NbRu3O8 (Cmmm)

The starting structure is that of RuO2 (P4_2/mnm), with 1/4 of the Ru replaced by Nb in one ordered arrangement.

Method
VASP relaxed the cell in PBE, with PBE PAW potentials (O, Nb_sv, Ru_pv), a 520 eV cutoff, Gaussian smearing of 0.1 eV. A copy was also relaxed with the machine-learned potential SevenNet-l3i5.

Computing times, on virtual CPUs of a shared server
Method | k-points | One run
PBE (VASP) | 7×7×6 | 3.9 min on 2 CPUs
SevenNet-l3i5 | n/a | 1.5 s on 1 CPU
One run is the wall time to compute the 12-atom cell from scratch, at fixed geometry with those k-points, plus any analysis of its bands, orbitals and charges, which differs between methods.

The density of states is a broadened average over interpolated bands, and can be 20% or more from the value at the Fermi level itself.

Structure
data_NbRu3O8
_symmetry_space_group_name_H-M 'Cmmm'
_symmetry_Int_Tables_number 65
_cell_length_a 6.683
_cell_length_b 6.785
_cell_length_c 5.822
_cell_angle_alpha 90
_cell_angle_beta 90
_cell_angle_gamma 90
loop_
_atom_site_label
_atom_site_fract_x
_atom_site_fract_y
_atom_site_fract_z
O1 0 0.205 0.2447
O2 0.309 0 0
O3 0.2833 0 0.5
Nb1 0 0 0
Ru1 0 0.5 0.2695
Ru2 0 0 0.5

Stability
At 0 K, SevenNet-l3i5 finds no imaginary vibration in a supercell of 48 atoms.

Properties
Formation energy (eV/atom): PBE gives −1.476, SevenNet-l3i5 gives −1.381
Volume per atom (Å³): PBE gives 11.00, SevenNet-l3i5 gives 11.19
Bulk modulus (GPa): SevenNet-l3i5 gives 250
Density of states within 0.4 eV of E_F (states/eV per atom): PBE gives 0.54

It has no band gap in PBE, and the states at the Fermi level are mainly Ru d and O p. The tight-binding model GFN1-xTB disagrees on the bulk modulus, giving 150 GPa.